Relaxed structures: CdS

In CdS, a fraction x of the S atoms was replaced by O. Every composition used one cell of 16 atoms with 8 of these sites, and the atoms and the lattice relaxed.

CdS (P63mc), relaxed in WC (SIESTA):
{"group": "P6_3mc", "cell": {"a": 4.138, "c": 6.726}, "sites": [["Cd", "2b", "1/3", "2/3", 0.0009], ["S", "2b", "1/3", "2/3", 0.6241]]}

Cd8S7O (P3m1), relaxed in WC (SIESTA):
{"group": "P3m1", "cell": {"a": 8.136, "c": 6.593}, "sites": [["Cd", "1b", "1/3", "2/3", 0.5155], ["Cd", "1c", "2/3", "1/3", 0.9483], ["Cd", "3d", 0.1655, 0.331, 0.0076], ["Cd", "3d", 0.3644, 0.1822, 0.5079], ["O", "1c", "2/3", "1/3", 0.6138], ["S", "1b", "1/3", "2/3", 0.1324], ["S", "3d", 0.163, 0.3259, 0.6245], ["S", "3d", 0.347, 0.1735, 0.1233]]}

Cd2SO (Pmc21), relaxed in PBEsol (VASP):
{"group": "Pmc2_1", "cell": {"a": 3.881, "b": 6.609, "c": 6.267}, "sites": [["Cd", "2a", 0, 0.3135, 0.9665], ["Cd", "2b", 0.5, 0.132, 0.5323], ["O", "2b", 0.5, 0.1685, 0.8798], ["S", "2a", 0, 0.3159, 0.3713]]}

Cd2SO (Pmc21), relaxed in WC (SIESTA):
{"group": "Pmc2_1", "cell": {"a": 3.894, "b": 6.573, "c": 6.276}, "sites": [["Cd", "2a", 0, 0.3154, 0.9642], ["Cd", "2b", 0.5, 0.1287, 0.5354], ["O", "2b", 0.5, 0.1717, 0.8804], ["S", "2a", 0, 0.3109, 0.37]]}

Cd4SO3 (P63mc), relaxed in WC (SIESTA):
{"group": "P6_3mc", "cell": {"a": 7.467, "c": 5.997}, "sites": [["Cd", "2b", "1/3", "2/3", 0.5543], ["Cd", "6c", 0.1531, 0.3062, 0.9855], ["O", "6c", 0.1633, 0.3267, 0.6197], ["S", "2b", "1/3", "2/3", 0.1302]]}

CdO (P63mc), relaxed in PBEsol (VASP):
{"group": "P6_3mc", "cell": {"a": 3.637, "c": 5.687}, "sites": [["Cd", "2b", "1/3", "2/3", 0.9927], ["O", "2b", "1/3", "2/3", 0.3823]]}

CdO (P63mc), relaxed in WC (SIESTA):
{"group": "P6_3mc", "cell": {"a": 3.66, "c": 5.59}, "sites": [["Cd", "2b", "1/3", "2/3", 0.5113], ["O", "2b", "1/3", "2/3", 0.1137]]}
